Computed properties of CaZnAl6 (P4/mmm)

CaZnAl6 was modelled from CaPdAl6 (P4/mmm) by replacing Pd by Zn.

Structure relaxed by r2SCAN in our DFT code. Relaxed separately: the hybrid HSE06 (our DFT code) and PBEsol (our DFT code).

Computing times, on virtual CPUs of a shared AMD EPYC server
Method | k-points | One run
r2SCAN (our DFT code) | 10×10×5 | 44 s on 1 CPU
PBEsol (our DFT code) | 10×10×5 | 31 s on 1 CPU
LAK (VASP) | 10×10×5 | not given
HSE06 (our DFT code) | 8×8×4 | 42 s on 4 CPUs
One run is the wall time to compute the 8-atom cell from scratch, at fixed geometry with those k-points, plus any analysis of its bands, orbitals and charges, which differs between methods.

The resistivity is only the part that phonons cause in a perfect, ordered crystal, by the Boltzmann equation with harmonic phonons and no thermal expansion. In tests, half of 74 compounds measured 1.1 to 2 times r2SCAN's value, or 1.2 to 2.1 times PBEsol's, in part from their defects. A quarter measured more, carbides often several times as much, and a few about a third less than was computed. The mean over directions is the inverse of the mean conductivity, and is near a polycrystal's value. HSE06 tends to make a metal's bands too wide and its moments too large, so a GGA is often nearer to measurement.

The crystal is tetragonal (P4/mmm). Its primitive cell in fractional coordinates:
a, b, c = 4.348, 4.348, 8.342 Å; α, β, γ = 90°, 90°, 90°
Al 0.5 0.5 0.1527
Al 0.5 0.5 0.8473
Al 0 0.5 0.3307
Al 0 0.5 0.6693
Al 0.5 0 0.3307
Al 0.5 0 0.6693
Ca 0 0 0
Zn 0 0 0.5

At 0 K, r2SCAN finds no imaginary vibration in a supercell of 144 atoms, though HSE06 finds a vibration that is very soft or unstable.

Formation energy (eV/atom): r2SCAN gives −0.115, HSE06 gives −0.094, PBEsol gives −0.078
Volume per atom (Å³): r2SCAN gives 19.71, HSE06 gives 20.00, PBEsol gives 19.52
Resistivity from phonons at 300 K (mean over directions), in μΩ cm: r2SCAN gives 27.2, PBEsol gives 28.1
Bulk modulus (GPa): HSE06 gives 63, PBEsol gives 64

It has no band gap in r2SCAN, and the states at the Fermi level are mainly Al p and Al s. It has none in HSE06 either. GAM in the program VASP has no result, as it relaxes the crystal to another structure.